Orthorhombic CuSb4 from first principles

CuSb4 was derived from CuSn4 (Aea2; itself made from AuSn4 by substitution) by replacing Sn by Sb.

The geometry is from PBEsol (VASP, 500 eV cutoff) under symmetry constraints. Values from the machine-learned potential MACE-MPA-0 follow a separate relaxation.

Computing times, on virtual CPUs of a shared server
Method | k-points | One run
PBEsol (VASP) | 5×6×6 | 5.8 min on 1 CPU
TPSS (VASP) | 5×6×6 | 6.6 min on 4 CPUs
MACE-MPA-0 | n/a | under 1 s on 1 CPU
One run is the wall time to compute the 10-atom cell from scratch, at fixed geometry with those k-points, plus any analysis of its bands, orbitals and charges, which differs between methods.

A machine-learned potential finds that this structure, once disturbed, distorts and gains at least 48 meV per atom. The density of states is a broadened average over interpolated bands, and can be 20% or more from the value at the Fermi level itself.

The crystal is orthorhombic (Ccce). Its primitive cell in POSCAR format:
CuSb4
1.0
0 -6.4474 0
6.1124 0 -3.0764
6.1124 0 3.0764
Cu Sb
2 8
Direct
0 0.992 0.992
0.5 0.492 0.492
0.1521 0.4322 0.8157
0.8479 0.8157 0.4322
0.3479 0.9322 0.3157
0.6521 0.3157 0.9322
0.3479 0.0517 0.6683
0.6521 0.6683 0.0517
0.1521 0.5517 0.1683
0.8479 0.1683 0.5517

Property | PBEsol | MACE-MPA-0
Formation energy (eV/atom) | 0.127 | 0.140
Volume per atom (Å³) | 24.25 | 25.53
Density of states at E_F (states/eV per atom) | 0.43 | n/a

It has no band gap in PBEsol, and the states at the Fermi level are mainly Sb p. With 7×7×7 k-points in place of 5×6×6, PBEsol gives a density of states at E_F of 0.47 states/eV per atom.

At 0 K, local-orbital LDA in the program CP2K finds a vibration that is very soft or unstable. In PBEsol it is unstable against its elements.